Relaxed structures: Hg4ZnSe4Te

In Hg4ZnSe4Te, every Zn atom was replaced by Be, Mg, Cd or Pb. Each began in the structure of Hg4ZnSe4Te, and the atoms and the lattice relaxed within its symmetry.

Hg4ZnSe4Te (Imm2), relaxed in r2SCAN+rVV10 (our DFT code):
{"group": "Imm2", "cell": {"a": 4.314, "b": 4.34, "c": 30.705}, "sites": [["Hg", "2a", 0, 0, 0.002], ["Hg", "2a", 0, 0, 0.4013], ["Hg", "2a", 0, 0, 0.6026], ["Hg", "2a", 0, 0, 0.8002], ["Se", "2b", 0, 0.5, 0.052], ["Se", "2b", 0, 0.5, 0.4513], ["Se", "2b", 0, 0.5, 0.6532], ["Se", "2b", 0, 0.5, 0.8506], ["Te", "2b", 0, 0.5, 0.2424], ["Zn", "2a", 0, 0, 0.1943]]}

Hg4ZnSe4Te (Imm2), relaxed in LDA (CP2K):
{"group": "Imm2", "cell": {"a": 4.276, "b": 4.3, "c": 30.373}, "sites": [["Hg", "2b", 0, 0.5, 0.002], ["Hg", "2b", 0, 0.5, 0.4014], ["Hg", "2b", 0, 0.5, 0.6025], ["Hg", "2b", 0, 0.5, 0.8005], ["Se", "2a", 0, 0, 0.0519], ["Se", "2a", 0, 0, 0.4514], ["Se", "2a", 0, 0, 0.653], ["Se", "2a", 0, 0, 0.8507], ["Te", "2a", 0, 0, 0.2424], ["Zn", "2b", 0, 0.5, 0.1942]]}

Hg4BeSe4Te (Imm2), relaxed in PBEsol (our DFT code):
{"group": "Imm2", "cell": {"a": 4.187, "b": 4.231, "c": 30.773}, "sites": [["Be", "2b", 0, 0.5, 0.1946], ["Hg", "2b", 0, 0.5, 0.0036], ["Hg", "2b", 0, 0.5, 0.3997], ["Hg", "2b", 0, 0.5, 0.6076], ["Hg", "2b", 0, 0.5, 0.7955], ["Se", "2a", 0, 0, 0.0551], ["Se", "2a", 0, 0, 0.4511], ["Se", "2a", 0, 0, 0.6599], ["Se", "2a", 0, 0, 0.847], ["Te", "2a", 0, 0, 0.2359]]}

Hg4BeSe4Te (Imm2), relaxed in r2SCAN+rVV10 (our DFT code):
{"group": "Imm2", "cell": {"a": 4.19, "b": 4.231, "c": 30.978}, "sites": [["Be", "2a", 0, 0, 0.1947], ["Hg", "2a", 0, 0, 0.0035], ["Hg", "2a", 0, 0, 0.3997], ["Hg", "2a", 0, 0, 0.6074], ["Hg", "2a", 0, 0, 0.7955], ["Se", "2b", 0, 0.5, 0.055], ["Se", "2b", 0, 0.5, 0.4511], ["Se", "2b", 0, 0.5, 0.6597], ["Se", "2b", 0, 0.5, 0.8472], ["Te", "2b", 0, 0.5, 0.2361]]}

Hg4MgSe4Te (Imm2), relaxed in r2SCAN+rVV10 (our DFT code):
{"group": "Imm2", "cell": {"a": 4.401, "b": 4.404, "c": 30.59}, "sites": [["Hg", "2a", 0, 0, 0.1964], ["Hg", "2a", 0, 0, 0.4011], ["Hg", "2a", 0, 0, 0.5977], ["Hg", "2a", 0, 0, 0.9994], ["Mg", "2a", 0, 0, 0.8071], ["Se", "2b", 0, 0.5, 0.0482], ["Se", "2b", 0, 0.5, 0.4499], ["Se", "2b", 0, 0.5, 0.6466], ["Se", "2b", 0, 0.5, 0.8509], ["Te", "2b", 0, 0.5, 0.2526]]}

Hg4CdSe4Te (Imm2), relaxed in r2SCAN+rVV10 (our DFT code):
{"group": "Imm2", "cell": {"a": 4.415, "b": 4.416, "c": 30.798}, "sites": [["Cd", "2b", 0, 0.5, 0.8061], ["Hg", "2b", 0, 0.5, 0.1947], ["Hg", "2b", 0, 0.5, 0.4029], ["Hg", "2b", 0, 0.5, 0.597], ["Hg", "2b", 0, 0.5, 0.9999], ["Se", "2a", 0, 0, 0.0484], ["Se", "2a", 0, 0, 0.4512], ["Se", "2a", 0, 0, 0.6456], ["Se", "2a", 0, 0, 0.8538], ["Te", "2a", 0, 0, 0.2504]]}

Hg4PbSe4Te (Imm2), unstable to distortion according to a learned potential, relaxed in r2SCAN+rVV10 (our DFT code):
{"group": "Imm2", "cell": {"a": 4.425, "b": 4.498, "c": 32.141}, "sites": [["Hg", "2b", 0, 0.5, 0.0031], ["Hg", "2b", 0, 0.5, 0.1863], ["Hg", "2b", 0, 0.5, 0.4118], ["Hg", "2b", 0, 0.5, 0.5945], ["Pb", "2b", 0, 0.5, 0.8067], ["Se", "2a", 0, 0, 0.048], ["Se", "2a", 0, 0, 0.4566], ["Se", "2a", 0, 0, 0.6394], ["Se", "2a", 0, 0, 0.865], ["Te", "2a", 0, 0, 0.2386]]}

Hg4PbSe4Te (Imm2), unstable to distortion according to a learned potential, relaxed in LDA (CP2K):
{"group": "Imm2", "cell": {"a": 4.376, "b": 4.444, "c": 31.769}, "sites": [["Hg", "2b", 0, 0.5, 0.0027], ["Hg", "2b", 0, 0.5, 0.1868], ["Hg", "2b", 0, 0.5, 0.4109], ["Hg", "2b", 0, 0.5, 0.5946], ["Pb", "2b", 0, 0.5, 0.8068], ["Se", "2a", 0, 0, 0.048], ["Se", "2a", 0, 0, 0.4562], ["Se", "2a", 0, 0, 0.64], ["Se", "2a", 0, 0, 0.8643], ["Te", "2a", 0, 0, 0.2398]]}

Hg4CdSe4Te (Imm2), held on the lattice of Hg4ZnSe4Te, relaxed in r2SCAN+rVV10 (our DFT code):
{"group": "Imm2", "cell": {"a": 4.314, "b": 4.34, "c": 30.704}, "sites": [["Cd", "2b", 0, 0.5, 0.1941], ["Hg", "2b", 0, 0.5, 0.0003], ["Hg", "2b", 0, 0.5, 0.4031], ["Hg", "2b", 0, 0.5, 0.5974], ["Hg", "2b", 0, 0.5, 0.8055], ["Se", "2a", 0, 0, 0.0486], ["Se", "2a", 0, 0, 0.4514], ["Se", "2a", 0, 0, 0.6461], ["Se", "2a", 0, 0, 0.8541], ["Te", "2a", 0, 0, 0.2494]]}
